Relaxed structures: Ti2NbSb

In Ti2NbSb, every Nb atom was replaced by Mo, Hf or Ta. Each began in the structure of Ti2NbSb, and the atoms and the lattice relaxed within its symmetry.

Ti2NbSb (P4/mmm), relaxed in LDA (VASP):
{"group": "P4/mmm", "cell": {"a": 3.422, "c": 5.883}, "sites": [["Nb", "1c", 0.5, 0.5, 0], ["Sb", "1d", 0.5, 0.5, 0.5], ["Ti", "2g", 0, 0, 0.2427]]}

Ti2NbSb (P4/mmm), relaxed in optB88-vdW (CP2K):
{"group": "P4/mmm", "cell": {"a": 3.501, "c": 6.019}, "sites": [["Nb", "1c", 0.5, 0.5, 0], ["Sb", "1d", 0.5, 0.5, 0.5], ["Ti", "2g", 0, 0, 0.2389]]}

Ti2MoSb (P4/mmm), relaxed in LDA (VASP):
{"group": "P4/mmm", "cell": {"a": 3.381, "c": 5.753}, "sites": [["Mo", "1c", 0.5, 0.5, 0], ["Sb", "1d", 0.5, 0.5, 0.5], ["Ti", "2g", 0, 0, 0.2352]]}

Ti2MoSb (P4/mmm), relaxed in optB88-vdW (CP2K):
{"group": "P4/mmm", "cell": {"a": 3.46, "c": 5.895}, "sites": [["Mo", "1c", 0.5, 0.5, 0], ["Sb", "1d", 0.5, 0.5, 0.5], ["Ti", "2g", 0, 0, 0.2322]]}

Ti2HfSb (P4/mmm), relaxed in PBEsol (our DFT code):
{"group": "P4/mmm", "cell": {"a": 3.491, "c": 6.102}, "sites": [["Hf", "1c", 0.5, 0.5, 0], ["Sb", "1d", 0.5, 0.5, 0.5], ["Ti", "2g", 0, 0, 0.2624]]}

Ti2HfSb (P4/mmm), relaxed in LDA (VASP):
{"group": "P4/mmm", "cell": {"a": 3.461, "c": 6.028}, "sites": [["Hf", "1c", 0.5, 0.5, 0], ["Sb", "1d", 0.5, 0.5, 0.5], ["Ti", "2g", 0, 0, 0.2603]]}

Ti2HfSb (P4/mmm), relaxed in optB88-vdW (CP2K):
{"group": "P4/mmm", "cell": {"a": 3.548, "c": 6.191}, "sites": [["Hf", "1c", 0.5, 0.5, 0], ["Sb", "1d", 0.5, 0.5, 0.5], ["Ti", "2g", 0, 0, 0.2582]]}

Ti2TaSb (P4/mmm), relaxed in optB88-vdW (CP2K):
{"group": "P4/mmm", "cell": {"a": 3.488, "c": 6.043}, "sites": [["Sb", "1d", 0.5, 0.5, 0.5], ["Ta", "1c", 0.5, 0.5, 0], ["Ti", "2g", 0, 0, 0.2416]]}

Ti2HfSb (P4/mmm), held on the lattice of Ti2NbSb, relaxed in r2SCAN (our DFT code):
{"group": "P4/mmm", "cell": {"a": 3.481, "c": 5.975}, "sites": [["Hf", "1c", 0.5, 0.5, 0], ["Sb", "1d", 0.5, 0.5, 0.5], ["Ti", "2g", 0, 0, 0.2614]]}

Ti2HfSb (P4/mmm), held on the lattice of Ti2NbSb, relaxed in PBEsol (our DFT code):
{"group": "P4/mmm", "cell": {"a": 3.446, "c": 5.92}, "sites": [["Hf", "1c", 0.5, 0.5, 0], ["Sb", "1d", 0.5, 0.5, 0.5], ["Ti", "2g", 0, 0, 0.2603]]}

Ti2HfSb (P4/mmm), held on the lattice of Ti2NbSb, relaxed in LDA (VASP):
{"group": "P4/mmm", "cell": {"a": 3.422, "c": 5.883}, "sites": [["Hf", "1c", 0.5, 0.5, 0], ["Sb", "1d", 0.5, 0.5, 0.5], ["Ti", "2g", 0, 0, 0.2587]]}

Ti2HfSb (P4/mmm), held on the lattice of Ti2NbSb, relaxed in optB88-vdW (CP2K):
{"group": "P4/mmm", "cell": {"a": 3.501, "c": 6.021}, "sites": [["Hf", "1c", 0.5, 0.5, 0], ["Sb", "1d", 0.5, 0.5, 0.5], ["Ti", "2g", 0, 0, 0.2576]]}
